Relaxed structures: TiAu3

In TiAu3, a fraction x of the Ti atoms was replaced by Hf. Every composition used one cell of 12 atoms with 3 of these sites, and the atoms and the lattice relaxed.

TiAu3 (R-3m), spin-polarized, relaxed in r2SCAN:
{"group": "R-3m", "cell": {"a": 5.834, "c": 7.135}, "sites": [["Au", "9e", 0, 0.5, 0], ["Ti", "3a", 0, 0, 0]]}

TiAu3 (R-3m), spin-polarized, relaxed in PBEsol:
{"group": "R-3m", "cell": {"a": 5.773, "c": 7.057}, "sites": [["Au", "9e", 0, 0.5, 0], ["Ti", "3a", 0, 0, 0]]}

TiAu3 (R-3m), spin-polarized, relaxed in r2SCAN+D3(BJ):
{"group": "R-3m", "cell": {"a": 5.797, "c": 7.087}, "sites": [["Au", "9e", 0, 0.5, 0], ["Ti", "3a", 0, 0, 0]]}

HfTi2Au9 (P-3m1), spin-polarized, relaxed in PBEsol:
{"group": "P-3m1", "cell": {"a": 5.813, "c": 7.114}, "sites": [["Au", "3e", 0, 0.5, 0], ["Au", "6i", 0.1673, 0.3345, 0.3349], ["Hf", "1a", 0, 0, 0], ["Ti", "2d", "1/3", "2/3", 0.6697]]}

HfTi2Au9 (P-3m1), spin-polarized, relaxed in r2SCAN+D3(BJ):
{"group": "P-3m1", "cell": {"a": 5.841, "c": 7.129}, "sites": [["Au", "3e", 0, 0.5, 0], ["Au", "6i", 0.1669, 0.3337, 0.3338], ["Hf", "1a", 0, 0, 0], ["Ti", "2d", "1/3", "2/3", 0.6714]]}

Hf2TiAu9 (P-3m1), spin-polarized, relaxed in PBEsol:
{"group": "P-3m1", "cell": {"a": 5.859, "c": 7.145}, "sites": [["Au", "3e", 0, 0.5, 0], ["Au", "6i", 0.1659, 0.3319, 0.3308], ["Hf", "2d", "1/3", "2/3", 0.664], ["Ti", "1a", 0, 0, 0]]}

HfAu3 (R-3m), relaxed in r2SCAN:
{"group": "R-3m", "cell": {"a": 5.935, "c": 7.275}, "sites": [["Au", "9e", 0, 0.5, 0], ["Hf", "3a", 0, 0, 0]]}

HfAu3 (R-3m), relaxed in PBEsol:
{"group": "R-3m", "cell": {"a": 5.89, "c": 7.207}, "sites": [["Au", "9e", 0, 0.5, 0], ["Hf", "3a", 0, 0, 0]]}

HfAu3 (R-3m), relaxed in r2SCAN+D3(BJ):
{"group": "R-3m", "cell": {"a": 5.904, "c": 7.234}, "sites": [["Au", "9e", 0, 0.5, 0], ["Hf", "3a", 0, 0, 0]]}
